Relaxed structures: PtSe2

In PtSe2, every Se atom was replaced by S or Te. Each began in the structure of PtSe2, and the atoms and the lattice relaxed within its symmetry.

PtTe2 (P-3m1), relaxed in LDA:
{"group": "P-3m1", "cell": {"a": 4.019, "c": 5.092}, "sites": [["Pt", "1a", 0, 0, 0], ["Te", "2d", "1/3", "2/3", 0.2634]]}

PtS2 (P-3m1), held on the lattice of PtSe2, relaxed in LDA:
{"group": "P-3m1", "cell": {"a": 3.742, "c": 4.764}, "sites": [["Pt", "1a", 0, 0, 0], ["S", "2d", "1/3", "2/3", 0.2308]]}
